Relaxed structures: Pb2Sn2S3Te

In Pb2Sn2S3Te, every Pb atom was replaced by Ge, Cd or Hg. Each began in the structure of Pb2Sn2S3Te, and the atoms and the lattice relaxed within its symmetry.

Pb2Sn2S3Te (Cm), relaxed in PBEsol (GPAW):
{"group": "Cm", "cell": {"a": 14.013, "b": 4.206, "c": 7.248, "beta": 99.16}, "sites": [["Pb", "2a", 0.2485, 0.5, 0.2742], ["Pb", "2a", 0.493, 0.5, 0.0214], ["S", "2a", 0.119, 0, 0.3742], ["S", "2a", 0.3608, 0, 0.1094], ["S", "2a", 0.3851, 0.5, 0.6211], ["Sn", "2a", 0.2688, 0, 0.7501], ["Sn", "2a", 0.4977, 0, 0.4896], ["Te", "2a", 0.1272, 0.5, 0.8601]]}

Pb2Sn2S3Te (Cm), relaxed in r2SCAN (VASP):
{"group": "Cm", "cell": {"a": 14.236, "b": 4.261, "c": 7.506, "beta": 100.02}, "sites": [["Pb", "2a", 0.0079, 0, 0.9719], ["Pb", "2a", 0.2557, 0, 0.7195], ["S", "2a", 0.1111, 0, 0.3876], ["S", "2a", 0.1365, 0.5, 0.9016], ["S", "2a", 0.3781, 0.5, 0.6397], ["Sn", "2a", 0.0066, 0.5, 0.4985], ["Sn", "2a", 0.233, 0.5, 0.2372], ["Te", "2a", 0.3711, 0, 0.1439]]}

Pb2Sn2S3Te (Cm), relaxed in OFR2 (VASP):
{"group": "Cm", "cell": {"a": 14.1, "b": 4.222, "c": 7.292, "beta": 98.89}, "sites": [["Pb", "2a", 0.2487, 0.5, 0.2765], ["Pb", "2a", 0.4933, 0.5, 0.0233], ["S", "2a", 0.1184, 0, 0.3692], ["S", "2a", 0.3593, 0, 0.1043], ["S", "2a", 0.3852, 0.5, 0.6197], ["Sn", "2a", 0.2695, 0, 0.7537], ["Sn", "2a", 0.499, 0, 0.494], ["Te", "2a", 0.1267, 0.5, 0.8592]]}

Hg2Sn2S3Te (Cm), unstable to distortion according to a learned potential, relaxed in r2SCAN (VASP):
{"group": "Cm", "cell": {"a": 14.241, "b": 4.131, "c": 7.474, "beta": 102.17}, "sites": [["Hg", "2a", 0.2426, 0, 0.769], ["Hg", "2a", 0.4948, 0.5, 0.9626], ["S", "2a", 0.0923, 0.5, 0.8551], ["S", "2a", 0.1617, 0, 0.4437], ["S", "2a", 0.388, 0.5, 0.5743], ["Sn", "2a", 0.001, 0.5, 0.5137], ["Sn", "2a", 0.2463, 0.5, 0.2935], ["Te", "2a", 0.3734, 0, 0.088]]}

Hg2Sn2S3Te (Cm), unstable to distortion according to a learned potential, relaxed in OFR2 (VASP):
{"group": "Cm", "cell": {"a": 13.872, "b": 4.102, "c": 7.198, "beta": 102.59}, "sites": [["Hg", "2a", 0.2615, 0.5, 0.2438], ["Hg", "2a", 0.4955, 0.5, 0.0127], ["S", "2a", 0.1148, 0, 0.4132], ["S", "2a", 0.3511, 0.5, 0.5868], ["S", "2a", 0.3963, 0, 0.1303], ["Sn", "2a", 0.0008, 0.5, 0.4826], ["Sn", "2a", 0.2545, 0, 0.7239], ["Te", "2a", 0.1256, 0.5, 0.9065]]}

Cd2Sn2S3Te (Cm), held on the lattice of Pb2Sn2S3Te, relaxed in PBEsol (GPAW):
{"group": "Cm", "cell": {"a": 14.012, "b": 4.206, "c": 7.248, "beta": 99.16}, "sites": [["Cd", "2a", 0.006, 0, 0.0591], ["Cd", "2a", 0.2238, 0.5, 0.2805], ["S", "2a", 0.1322, 0, 0.3918], ["S", "2a", 0.3631, 0.5, 0.5522], ["S", "2a", 0.4037, 0, 0.1103], ["Sn", "2a", 0.2572, 0, 0.7336], ["Sn", "2a", 0.4796, 0, 0.4696], ["Te", "2a", 0.1344, 0.5, 0.9028]]}
